Relaxed structures: LaMn4Se8

One point defect at a time was put into LaMn4Se8: Mn vacancy (site 2 of 2); Se vacancy (site 1 of 2); Se vacancy (site 2 of 2). The perfect cell has 26 atoms. Its lattice was held, and the atoms relaxed.

LaMn4Se8 (R-3m), spin-polarized, relaxed in PBEsol:
{"group": "R-3m", "cell": {"a": 7.034, "c": 20.13}, "sites": [["La", "3a", 0, 0, 0], ["Mn", "3b", 0, 0, 0.5], ["Mn", "9d", 0, 0.5, 0.5], ["Se", "6c", 0, 0, 0.2349], ["Se", "18h", 0.01, 0.505, 0.2337]]}

LaMn4Se8 (R-3m), spin-polarized, relaxed in r2SCAN (doubtful):
{"group": "R-3m", "cell": {"a": 7.427, "c": 21.234}, "sites": [["La", "3a", 0, 0, 0], ["Mn", "3b", 0, 0, 0.5], ["Mn", "9d", 0, 0.5, 0.5], ["Se", "6c", 0, 0, 0.2306], ["Se", "18h", 0.0041, 0.502, 0.7659]]}

A neutral Mn vacancy (site 2 of 2) in LaMn4Se8 (R-3m), 26-atom cell, spin-polarized, relaxed in PBEsol:
{"group": "C2/m", "cell": {"a": 12.183, "b": 7.034, "c": 14.021, "beta": 106.84}, "sites": [["La", "4i", 0.2415, 0, 0.243], ["Mn", "2b", 0, 0.5, 0], ["Mn", "2c", 0, 0, 0.5], ["Mn", "2d", 0, 0.5, 0.5], ["Mn", "4e", 0.25, 0.25, 0], ["Mn", "4f", 0.25, 0.25, 0.5], ["Se", "4i", 0.1269, 0.5, 0.899], ["Se", "4i", 0.1283, 0, 0.4], ["Se", "4i", 0.1325, 0.5, 0.3975], ["Se", "4i", 0.145, 0, 0.8947], ["Se", "8j", 0.115, 0.245, 0.6013], ["Se", "8j", 0.1162, 0.2633, 0.1005]]}

A neutral Mn vacancy (site 2 of 2) in LaMn4Se8 (R-3m), 26-atom cell, spin-polarized, relaxed in r2SCAN (doubtful):
{"group": "C2/m", "cell": {"a": 12.865, "b": 7.427, "c": 14.791, "beta": 106.85}, "sites": [["La", "4i", 0.2355, 0, 0.2437], ["Mn", "2b", 0, 0.5, 0], ["Mn", "2c", 0, 0, 0.5], ["Mn", "2d", 0, 0.5, 0.5], ["Mn", "4e", 0.25, 0.25, 0], ["Mn", "4f", 0.25, 0.25, 0.5], ["Se", "4i", 0.1326, 0, 0.4], ["Se", "4i", 0.1335, 0.5, 0.4044], ["Se", "4i", 0.1394, 0.5, 0.8984], ["Se", "4i", 0.1516, 0, 0.9013], ["Se", "8j", 0.118, 0.2594, 0.6018], ["Se", "8j", 0.1233, 0.2611, 0.098]]}

A neutral Se vacancy (site 1 of 2) in LaMn4Se8 (R-3m), 26-atom cell, spin-polarized, relaxed in PBEsol:
{"group": "R3m", "cell": {"a": 7.034, "c": 40.26}, "sites": [["La", "3a", 0, 0, 0.0005], ["La", "3a", 0, 0, 0.5006], ["Mn", "3a", 0, 0, 0.2509], ["Mn", "3a", 0, 0, 0.7498], ["Mn", "9b", 0, 0.5, 0.251], ["Mn", "9b", 0.2023, 0.4046, 0.0787], ["Se", "3a", 0, 0, 0.3698], ["Se", "3a", 0, 0, 0.6184], ["Se", "3a", 0, 0, 0.8835], ["Se", "9b", 0.0097, 0.5048, 0.8841], ["Se", "9b", 0.1698, 0.3395, 0.7206], ["Se", "9b", 0.1699, 0.3398, 0.4508], ["Se", "9b", 0.172, 0.3439, 0.9512]]}

A neutral Se vacancy (site 1 of 2) in LaMn4Se8 (R-3m), 26-atom cell, spin-polarized, relaxed in r2SCAN (doubtful):
{"group": "R3m", "cell": {"a": 7.427, "c": 42.468}, "sites": [["La", "3a", 0, 0, 0.4999], ["La", "3a", 0, 0, 0.9993], ["Mn", "3a", 0, 0, 0.2494], ["Mn", "3a", 0, 0, 0.7495], ["Mn", "9b", 0.0004, 0.5002, 0.7495], ["Mn", "9b", 0.0355, 0.5178, 0.2531], ["Se", "3a", 0, 0, 0.1147], ["Se", "3a", 0, 0, 0.3843], ["Se", "3a", 0, 0, 0.6259], ["Se", "9b", 0.0038, 0.5019, 0.1166], ["Se", "9b", 0.0156, 0.5078, 0.6139], ["Se", "9b", 0.1686, 0.3373, 0.7156], ["Se", "9b", 0.1701, 0.3401, 0.216]]}

A neutral Se vacancy (site 2 of 2) in LaMn4Se8 (R-3m), 26-atom cell, spin-polarized, relaxed in PBEsol (doubtful: the cells may differ in a second way, such as a distortion that only some of them made, so their differences needn't come from the stated change):
25
Lattice="-3.5169 6.0914 0 7.0337 0 0 -3.5169 2.0305 -13.4199" pbc="T T T"
Se -2.927 3.677 -11.363
Se -1.131 6.787 -11.363
Se 0.586 3.723 -11.293
Se -4.681 6.764 -11.334
Mn -1.169 2.701 -9.915
Mn 2.347 2.706 -9.917
Mn 0.593 5.754 -9.915
Mn -2.941 5.759 -9.848
Se 4.106 1.69 -8.543
Se -1.13 4.713 -8.493
Se 0.591 1.785 -8.442
Se 2.267 4.687 -8.442
La 0.378 3.843 -6.095
Se -2.467 3.449 -5.095
Se -0.704 6.504 -5.095
Se -4.306 6.547 -5.02
Mn -2.476 5.49 -3.695
Mn -1.163 2.236 -3.38
Mn 3.2 2.214 -3.419
Mn 0.999 5.981 -3.38
Se 1.017 1.54 -2.44
Se 2.691 4.441 -2.44
Se -0.726 4.48 -2.296
Se 4.519 1.452 -1.647
La -2.802 5.679 -0.174
